Relaxed structures: Al2PAs

One point defect at a time was put into strained Al2PAs: Al vacancy (next to 3 As and 1 P); Al-on-P antisite. The perfect cell has 64 atoms. Its lattice was held, and the atoms relaxed.

Al2PAs (R3m), under +1% of biaxial strain in the (0001) plane ({111} on the underlying cubic axes), relaxed in PBEsol (VASP):
{"group": "R3m", "cell": {"a": 3.981, "c": 19.21}, "sites": [["Al", "3a", 0, 0, 0.0022], ["Al", "3a", 0, 0, 0.4971], ["As", "3a", 0, 0, 0.6251], ["P", "3a", 0, 0, 0.1257]]}

A neutral Al vacancy (next to 3 As and 1 P) in Al2PAs (R3m), under +1% of biaxial strain in the (0001) plane ({111} on the underlying cubic axes), 64-atom cell, spin-polarized, relaxed in PBEsol (VASP):
{"group": "R3m", "cell": {"a": 15.924, "c": 19.21}, "sites": [["Al", "3a", 0, 0, 0.5031], ["Al", "9b", 0, 0.5, 0.5032], ["Al", "9b", 0.0003, 0.5002, 0.9976], ["Al", "9b", 0.0823, 0.1647, 0.1671], ["Al", "9b", 0.0834, 0.1669, 0.6645], ["Al", "9b", 0.1643, 0.0822, 0.8378], ["Al", "9b", 0.1672, 0.0836, 0.3311], ["Al", "18c", 0.0005, 0.2451, 0.9982], ["Al", "18c", 0.0828, 0.416, 0.17], ["As", "3a", 0, 0, 0.3751], ["As", "9b", 0.0751, 0.1501, 0.0389], ["As", "9b", 0.1666, 0.0833, 0.7085], ["As", "9b", 0.1669, 0.3337, 0.7085], ["As", "18c", 0.0831, 0.4147, 0.0418], ["P", "3a", 0, 0, 0.8771], ["P", "9b", 0.0011, 0.5005, 0.8738], ["P", "9b", 0.0834, 0.1669, 0.5409], ["P", "9b", 0.1666, 0.0833, 0.2078], ["P", "18c", 0, 0.2496, 0.8747]]}

A neutral Al-on-P antisite in Al2PAs (R3m), under +1% of biaxial strain in the (0001) plane ({111} on the underlying cubic axes), 64-atom cell, relaxed in PBEsol (VASP):
{"group": "R3m", "cell": {"a": 15.924, "c": 19.21}, "sites": [["Al", "3a", 0, 0, 0.0052], ["Al", "3a", 0, 0, 0.5034], ["Al", "3a", 0, 0, 0.8616], ["Al", "9b", 0.0004, 0.5002, 0.9976], ["Al", "9b", 0.0828, 0.1655, 0.6661], ["Al", "9b", 0.0832, 0.1665, 0.1686], ["Al", "9b", 0.166, 0.083, 0.3301], ["Al", "9b", 0.1667, 0.3334, 0.836], ["Al", "9b", 0.1798, 0.0899, 0.8406], ["Al", "18c", 0.0812, 0.4136, 0.6637], ["Al", "18c", 0.0867, 0.4178, 0.1697], ["As", "3a", 0, 0, 0.375], ["As", "9b", 0.0004, 0.5002, 0.3749], ["As", "9b", 0.0847, 0.1694, 0.039], ["As", "9b", 0.1677, 0.0838, 0.7103], ["As", "18c", 0.0001, 0.2489, 0.3752], ["P", "9b", 0.0008, 0.5004, 0.874], ["P", "9b", 0.0828, 0.1656, 0.5423], ["P", "9b", 0.1661, 0.0831, 0.2064], ["P", "18c", 0.0001, 0.2564, 0.8742]]}
